Relaxed structures: Al5P2As3

A uniaxial stress strained Al5P2As3 along [100]. Positive strain is tensile. Indices refer to the conventional cell of the ordered crystal (I-4m2). On the cubic axes of the simpler crystal in which P and As aren't told apart, [100] is of the type <110>. The atoms and the rest of the lattice relaxed, so that the only stress is the imposed one.

Al5P2As3 (I-4m2), relaxed in PBEsol (VASP):
{"group": "I-4m2", "cell": {"a": 3.958, "c": 27.962}, "sites": [["Al", "2b", 0, 0, 0.5], ["Al", "4e", 0, 0, 0.1029], ["Al", "4e", 0, 0, 0.3014], ["As", "2d", 0, 0.5, 0.75], ["As", "4f", 0, 0.5, 0.5515], ["P", "4f", 0, 0.5, 0.1508]]}

Al5P2As3 (I-4m2), -2% uniaxial strain along [100], relaxed in PBEsol (VASP):
{"group": "Imm2", "cell": {"a": 3.879, "b": 3.96, "c": 28.235}, "sites": [["Al", "2b", 0, 0.5, 0.1983], ["Al", "2b", 0, 0.5, 0.3968], ["Al", "2b", 0, 0.5, 0.6025], ["Al", "2b", 0, 0.5, 0.801], ["Al", "2b", 0, 0.5, 0.9997], ["As", "2a", 0, 0, 0.5517], ["As", "2a", 0, 0, 0.7503], ["As", "2a", 0, 0, 0.9489], ["P", "2a", 0, 0, 0.151], ["P", "2a", 0, 0, 0.3496]]}

Al5P2As3 (I-4m2), -1% uniaxial strain along [100], relaxed in PBEsol (VASP):
{"group": "Imm2", "cell": {"a": 3.918, "b": 3.959, "c": 28.1}, "sites": [["Al", "2b", 0, 0.5, 0.1985], ["Al", "2b", 0, 0.5, 0.397], ["Al", "2b", 0, 0.5, 0.6027], ["Al", "2b", 0, 0.5, 0.8012], ["Al", "2b", 0, 0.5, 0.9998], ["As", "2a", 0, 0, 0.5516], ["As", "2a", 0, 0, 0.7502], ["As", "2a", 0, 0, 0.9487], ["P", "2a", 0, 0, 0.1509], ["P", "2a", 0, 0, 0.3494]]}

Al5P2As3 (I-4m2), +1% uniaxial strain along [100], relaxed in PBEsol (VASP):
{"group": "Imm2", "cell": {"a": 3.957, "b": 3.997, "c": 27.82}, "sites": [["Al", "2b", 0, 0.5, 0.1985], ["Al", "2b", 0, 0.5, 0.3969], ["Al", "2b", 0, 0.5, 0.6028], ["Al", "2b", 0, 0.5, 0.8012], ["Al", "2b", 0, 0.5, 0.9998], ["As", "2a", 0, 0, 0.5516], ["As", "2a", 0, 0, 0.7502], ["As", "2a", 0, 0, 0.9487], ["P", "2a", 0, 0, 0.1509], ["P", "2a", 0, 0, 0.3494]]}

Al5P2As3 (I-4m2), +2% uniaxial strain along [100], relaxed in PBEsol (VASP):
{"group": "Imm2", "cell": {"a": 3.956, "b": 4.037, "c": 27.674}, "sites": [["Al", "2a", 0, 0, 0.1983], ["Al", "2a", 0, 0, 0.3967], ["Al", "2a", 0, 0, 0.6026], ["Al", "2a", 0, 0, 0.8011], ["Al", "2a", 0, 0, 0.9997], ["As", "2b", 0, 0.5, 0.5518], ["As", "2b", 0, 0.5, 0.7503], ["As", "2b", 0, 0.5, 0.9488], ["P", "2b", 0, 0.5, 0.1511], ["P", "2b", 0, 0.5, 0.3495]]}

Al5P2As3 (I-4m2), +2% uniaxial strain along [100], other dimensions held, relaxed in PBEsol (VASP):
{"group": "Imm2", "cell": {"a": 3.958, "b": 4.037, "c": 27.962}, "sites": [["Al", "2a", 0, 0, 0.1983], ["Al", "2a", 0, 0, 0.3968], ["Al", "2a", 0, 0, 0.6026], ["Al", "2a", 0, 0, 0.8011], ["Al", "2a", 0, 0, 0.9997], ["As", "2b", 0, 0.5, 0.5518], ["As", "2b", 0, 0.5, 0.7503], ["As", "2b", 0, 0.5, 0.9488], ["P", "2b", 0, 0.5, 0.151], ["P", "2b", 0, 0.5, 0.3495]]}
